Relaxed structures: GeSiN2O

A uniaxial stress strained GeSiN2O along [010]. Positive strain is tensile. Indices refer to the conventional cell of the ordered crystal (Cm). The atoms and the rest of the lattice relaxed, so that the only stress is the imposed one.

GeSiN2O (Cm), -3% uniaxial strain along [010], relaxed in PBE (GPAW):
{"group": "Cm", "cell": {"a": 5.741, "b": 8.924, "c": 5.065, "beta": 90.48}, "sites": [["Ge", "4b", 0.1465, 0.18, 0.7763], ["N", "4b", 0.1124, 0.225, 0.1323], ["N", "4b", 0.3605, 0.3024, 0.6103], ["O", "2a", 0.2711, 0, 0.7192], ["O", "2a", 0.3001, 0.5, 0.1857], ["Si", "4b", 0.345, 0.3247, 0.2714]]}

GeSiN2O (Cm), -1.5% uniaxial strain along [010], relaxed in PBE (GPAW):
{"group": "Cm", "cell": {"a": 5.716, "b": 9.062, "c": 5.057, "beta": 90.5}, "sites": [["Ge", "4b", 0.1476, 0.1789, 0.7758], ["N", "4b", 0.1117, 0.2262, 0.131], ["N", "4b", 0.3603, 0.3011, 0.6099], ["O", "2a", 0.2689, 0, 0.7203], ["O", "2a", 0.3036, 0.5, 0.1898], ["Si", "4b", 0.3441, 0.3256, 0.2709]]}

GeSiN2O (Cm), +1.5% uniaxial strain along [010], relaxed in PBE (GPAW):
{"group": "Cm", "cell": {"a": 5.659, "b": 9.338, "c": 5.038, "beta": 90.55}, "sites": [["Ge", "4b", 0.1504, 0.1766, 0.7747], ["N", "4b", 0.1109, 0.2271, 0.1291], ["N", "4b", 0.3599, 0.2995, 0.6094], ["O", "2a", 0.2654, 0, 0.7215], ["O", "2a", 0.3077, 0.5, 0.1975], ["Si", "4b", 0.3422, 0.3275, 0.2699]]}

GeSiN2O (Cm), +3% uniaxial strain along [010], relaxed in PBE (GPAW):
{"group": "Cm", "cell": {"a": 5.63, "b": 9.476, "c": 5.027, "beta": 90.57}, "sites": [["Ge", "4b", 0.152, 0.1754, 0.7742], ["N", "4b", 0.1108, 0.227, 0.1284], ["N", "4b", 0.3597, 0.299, 0.6092], ["O", "2a", 0.2639, 0, 0.7219], ["O", "2a", 0.3089, 0.5, 0.201], ["Si", "4b", 0.3412, 0.3285, 0.2694]]}

GeSiN2O (Cm), +3% uniaxial strain along [010], other dimensions held, relaxed in PBE (GPAW):
{"group": "Cm", "cell": {"a": 5.687, "b": 9.476, "c": 5.047, "beta": 90.52}, "sites": [["Ge", "4b", 0.1499, 0.1765, 0.7741], ["N", "4b", 0.1104, 0.229, 0.1277], ["N", "4b", 0.361, 0.2966, 0.6079], ["O", "2a", 0.2571, 0, 0.7238], ["O", "2a", 0.3145, 0.5, 0.2037], ["Si", "4b", 0.3429, 0.3276, 0.2693]]}
